Computed properties of Hf2TiO6 (Immm)

The starting structure is that of HfO2 (Fm-3m), with 1/3 of the Hf replaced by Ti in one ordered arrangement.

How was it computed?
PBE: plane-wave DFT (VASP), gave the structure
SevenNet-l3i5: machine-learned potential, relaxed for itself

Computing times, on virtual CPUs of a shared server
Method | k-points | One run
PBE (VASP) | 7×7×7 | 5.2 min on 1 CPU
TPSS (VASP) | 7×7×7 | 7.6 min on 2 CPUs
SevenNet-l3i5 | n/a | under 1 s on 1 CPU
One run is the wall time to compute the 9-atom cell from scratch, at fixed geometry with those k-points, plus any analysis of its bands, orbitals and charges, which differs between methods.

A machine-learned potential finds that this structure, once disturbed, distorts and gains at least 135 meV per atom.

What does the calculation predict?
Property | Method and value
Band gap (eV) | PBE gives 1.64
Formation energy (eV/atom) | PBE gives −3.221, SevenNet-l3i5 gives −3.213
Volume per atom (Å³) | PBE gives 10.42, SevenNet-l3i5 gives 10.40

In PBE the gap is direct; the valence edge is mainly O p; the conduction edge is mainly Ti d.

What is known of its stability?
At 0 K, SevenNet-l3i5 finds it unstable, with imaginary vibration at the zone centre (down to 135i cm⁻¹).

Where are the atoms?
The crystal is orthorhombic (Immm). Its primitive cell in fractional coordinates:
a, b, c = 6.107, 6.107, 6.107 Å; α, β, γ = 146.19°, 131.67°, 60.28°
O 0.4163 0.663 0.7533
O 0.5837 0.337 0.2467
O 0.0904 0.337 0.7533
O 0.2583 0 0.2583
O 0.7417 0 0.7417
O 0.9096 0.663 0.2467
Ti 0.5 0.5 0
Hf 0.1648 0.1648 0
Hf 0.8352 0.8352 0

Hf has 8 O at 2.17 to 2.20 Å; Ti has 8 O at 2.12 to 2.15 Å.